Computed properties of CrPt6Sb (P4/mmm)

The starting structure is a calculated one from the Alexandria database (agm005756117).

PBEsol: plane-wave DFT (GPAW), gave the structure
MACE-MPA-0: machine-learned potential, relaxed for itself
r2SCAN: meta-GGA DFT (VASP), relaxed for itself

Computing times, on virtual CPUs of a shared AMD EPYC server
Method | k-points | One run
PBEsol (GPAW) | 10×10×5 | 4.2 min on 8 CPUs
r2SCAN (VASP) | 10×10×5 | not given
MACE-MPA-0 | n/a | under 1 s on 1 CPU
PBEsol+DMFT (w2dynamics) | 10×10×6 | not given
One run is the wall time to compute the 8-atom cell from scratch, at fixed geometry with those k-points, plus any analysis of its bands, orbitals and charges, which differs between methods. DMFT's k-points and times are for primitive cells, which can have fewer atoms, and one run covers its bands and all the iterations of its loop.

The density of states is a broadened average over interpolated bands, and can be 20% or more from the value at the Fermi level itself. Bulk CrPt6Sb was computed with parallel spins. At its relaxed geometry under PBEsol, one antiparallel start ends within 15 meV per magnetic atom, so the true order is left open.

Tetragonal, P4/mmm (No. 123), with a = 3.937 Å, c = 7.963 Å
Cr 1a (0, 0, 0)
Sb 1b (0, 0, 1/2)
Pt 1c (1/2, 1/2, 0), 1d (1/2, 1/2, 1/2), 4i (0, 1/2, 0.239)

At 0 K, MACE-MPA-0 finds no imaginary vibration in a supercell of 32 atoms.

Formation energy (eV/atom): MACE-MPA-0 gives −0.196, r2SCAN gives −0.250
Spin moment per atom (μB): PBEsol gives 0.43, r2SCAN gives 0.50
Volume per atom (Å³): PBEsol gives 15.43, MACE-MPA-0 gives 16.07, r2SCAN gives 15.77
Bulk modulus (GPa): MACE-MPA-0 gives 203
Density of states at E_F (states/eV per atom): PBEsol gives 1.04, r2SCAN gives 0.95

It has no band gap in PBEsol, and the states at the Fermi level are mainly Pt d and Cr d. The hybrid HSE06 in the program VASP has no result, as it failed a test of convergence. Dynamical mean-field theory (PBEsol+DMFT in w2dynamics; U = 4.5 eV and J = 0.7 eV on Cr d; a static U of 2 eV on Sb p) describes the paramagnet at 600 K. Such results depend on U and J, and some true Mott insulators stay metals. The paramagnet is a metal whose carriers scatter strongly off the large moments of Cr, so no mass enhancement is given. It has unscreened d moments of up to 3.8 μB.